Relaxed structures: W2Mo

The outermost plane of W on both faces of a (001) film of W2Mo was replaced by Nb, Ru or Ta. The film has 9 atoms in its cell. They relaxed, at the in-plane lattice that an earlier step gave it.

A (001) film of W2Mo, about 14 Å thick, relaxed in PBEsol (Quantum ESPRESSO):
9
Lattice="3.1449 0 0 0 3.1449 0 0 0 25.5827" pbc="T T F"
W 0 0 6.673
Mo 1.572 1.572 8.048
W 0 0 9.652
W 1.572 1.572 11.228
Mo 0 0 12.791
W 1.572 1.572 14.354
W 0 0 15.931
Mo 1.572 1.572 17.534
W 0 0 18.909

A (001) film of W2Mo, about 14 Å thick, with Nb for the outermost W, relaxed in PBEsol (Quantum ESPRESSO):
9
Lattice="3.1449 0 0 0 3.1449 0 0 0 25.2479" pbc="T T F"
Nb 0 0 6.376
Mo 1.572 1.572 7.907
W 0 0 9.46
W 1.572 1.572 11.073
Mo 0 0 12.624
W 1.572 1.572 14.175
W 0 0 15.788
Mo 1.572 1.572 17.341
Nb 0 0 18.872

A (001) film of W2Mo, about 14 Å thick, with Ru for the outermost W, relaxed in PBEsol (Quantum ESPRESSO):
9
Lattice="3.1449 0 0 0 3.1449 0 0 0 25.2479" pbc="T T F"
Ru 0 0 6.664
Mo 1.572 1.572 7.856
W 0 0 9.484
W 1.572 1.572 11.039
Mo 0 0 12.624
W 1.572 1.572 14.209
W 0 0 15.764
Mo 1.572 1.572 17.391
Ru 0 0 18.584

A (001) film of W2Mo, about 14 Å thick, with Ta for the outermost W, relaxed in PBEsol (Quantum ESPRESSO):
9
Lattice="3.1449 0 0 0 3.1449 0 0 0 25.2479" pbc="T T F"
Ta 0 0 6.389
Mo 1.572 1.572 7.899
W 0 0 9.46
W 1.572 1.572 11.073
Mo 0 0 12.624
W 1.572 1.572 14.175
W 0 0 15.787
Mo 1.572 1.572 17.349
Ta 0 0 18.859
